Relaxed structures: SiGe

In SiGe, every Ge atom was replaced by C or Sn. Each began in the structure of SiGe, and the atoms and the lattice relaxed within its symmetry.

SiGe (C2/m), relaxed in LDA (GPAW):
{"group": "C2/m", "cell": {"a": 12.922, "b": 3.904, "c": 6.742, "beta": 100.01}, "sites": [["Ge", "4i", 0.0956, 0, 0.0347], ["Ge", "4i", 0.1571, 0, 0.7129], ["Si", "4i", 0.0919, 0.5, 0.5278], ["Si", "4i", 0.1553, 0.5, 0.2238]]}

SiC (C2/m), relaxed in r2SCAN (our DFT code):
{"group": "C2/m", "cell": {"a": 10.143, "b": 3.095, "c": 5.589, "beta": 99.28}, "sites": [["C", "4i", 0.081, 0, 0.0227], ["C", "4i", 0.1498, 0, 0.7832], ["Si", "4i", 0.1105, 0.5, 0.5853], ["Si", "4i", 0.1593, 0.5, 0.1933]]}

SiC (C2/m), relaxed in PBEsol (our DFT code):
{"group": "C2/m", "cell": {"a": 10.081, "b": 3.088, "c": 5.587, "beta": 98.96}, "sites": [["C", "4i", 0.0799, 0, 0.0221], ["C", "4i", 0.1491, 0, 0.7867], ["Si", "4i", 0.1115, 0.5, 0.5871], ["Si", "4i", 0.159, 0.5, 0.1936]]}

SiSn (C2/m), relaxed in r2SCAN (our DFT code):
{"group": "C2/m", "cell": {"a": 13.971, "b": 4.255, "c": 7.354, "beta": 99.38}, "sites": [["Si", "4i", 0.0861, 0.5, 0.5196], ["Si", "4i", 0.1517, 0.5, 0.2438], ["Sn", "4i", 0.1014, 0, 0.0476], ["Sn", "4i", 0.1592, 0, 0.6968]]}

SiSn (C2/m), relaxed in PBEsol (our DFT code):
{"group": "C2/m", "cell": {"a": 13.923, "b": 4.244, "c": 7.322, "beta": 99.38}, "sites": [["Si", "4i", 0.0861, 0.5, 0.5197], ["Si", "4i", 0.1516, 0.5, 0.2434], ["Sn", "4i", 0.1015, 0, 0.047], ["Sn", "4i", 0.1594, 0, 0.696]]}

SiSn (C2/m), relaxed in LDA (GPAW):
{"group": "C2/m", "cell": {"a": 13.805, "b": 4.207, "c": 7.255, "beta": 99.4}, "sites": [["Si", "4i", 0.0863, 0.5, 0.5198], ["Si", "4i", 0.1518, 0.5, 0.2422], ["Sn", "4i", 0.1013, 0, 0.0463], ["Sn", "4i", 0.1593, 0, 0.6965]]}
